Relaxed structures: NpPd5Al2

One point defect at a time was put into NpPd5Al2: Pd vacancy (12-fold site); Np interstitial. The perfect cell has 32 atoms. In each cell the atoms and the lattice relaxed.

NpPd5Al2 (Fmmm), spin-polarized, relaxed in PBEsol (our DFT code):
{"group": "Fmmm", "cell": {"a": 5.826, "b": 5.828, "c": 14.735}, "sites": [["Al", "8i", 0, 0, 0.2532], ["Np", "4a", 0, 0, 0], ["Pd", "4b", 0, 0, 0.5], ["Pd", "16j", 0.25, 0.25, 0.1441]]}

NpPd5Al2 (Fmmm), spin-polarized, relaxed in LDA (our DFT code):
{"group": "Fmmm", "cell": {"a": 5.768, "b": 5.77, "c": 14.614}, "sites": [["Al", "8i", 0, 0, 0.2532], ["Np", "4a", 0, 0, 0], ["Pd", "4b", 0, 0, 0.5], ["Pd", "16j", 0.25, 0.25, 0.1437]]}

A neutral Pd vacancy (12-fold site) in NpPd5Al2 (Fmmm), 32-atom cell, spin-polarized, relaxed in PBEsol (our DFT code):
{"group": "C2/m", "cell": {"a": 11.583, "b": 11.573, "c": 7.964, "beta": 111.29}, "sites": [["Al", "4i", 0.1231, 0, 0.4925], ["Al", "4i", 0.1231, 0.5, 0.4921], ["Al", "8j", 0.1262, 0.2499, 0.5046], ["Np", "4g", 0, 0.2457, 0], ["Np", "4i", 0.2461, 0, 0.0005], ["Pd", "2b", 0, 0.5, 0], ["Pd", "4e", 0.25, 0.25, 0], ["Pd", "8j", 0.0537, 0.1254, 0.7123], ["Pd", "8j", 0.0537, 0.375, 0.714], ["Pd", "8j", 0.1964, 0.3749, 0.2849], ["Pd", "8j", 0.1979, 0.1253, 0.2887]]}

A neutral Pd vacancy (12-fold site) in NpPd5Al2 (Fmmm), 32-atom cell, spin-polarized, relaxed in LDA (our DFT code):
{"group": "C2/m", "cell": {"a": 11.472, "b": 11.463, "c": 7.889, "beta": 111.29}, "sites": [["Al", "4i", 0.123, 0, 0.4924], ["Al", "4i", 0.1232, 0.5, 0.4922], ["Al", "8j", 0.1262, 0.2499, 0.5047], ["Np", "4g", 0, 0.2457, 0], ["Np", "4i", 0.2461, 0, 0.0006], ["Pd", "2b", 0, 0.5, 0], ["Pd", "4e", 0.25, 0.25, 0], ["Pd", "8j", 0.0539, 0.3751, 0.7149], ["Pd", "8j", 0.0539, 0.1253, 0.7135], ["Pd", "8j", 0.1962, 0.375, 0.2839], ["Pd", "8j", 0.1976, 0.1253, 0.2877]]}

A neutral Pd vacancy (12-fold site) in NpPd5Al2 (Fmmm), 32-atom cell, spin-polarized, relaxed in r2SCAN (VASP):
{"group": "C2/m", "cell": {"a": 11.669, "b": 11.663, "c": 8.079, "beta": 111.14}, "sites": [["Al", "4i", 0.1229, 0.5, 0.4918], ["Al", "4i", 0.123, 0, 0.4916], ["Al", "8j", 0.126, 0.2501, 0.5041], ["Np", "4g", 0, 0.2454, 0], ["Np", "4i", 0.2456, 0, 0.0003], ["Pd", "2b", 0, 0.5, 0], ["Pd", "4e", 0.25, 0.25, 0], ["Pd", "8j", 0.0527, 0.3751, 0.7098], ["Pd", "8j", 0.0528, 0.1257, 0.7069], ["Pd", "8j", 0.1975, 0.375, 0.2893], ["Pd", "8j", 0.1997, 0.1256, 0.294]]}
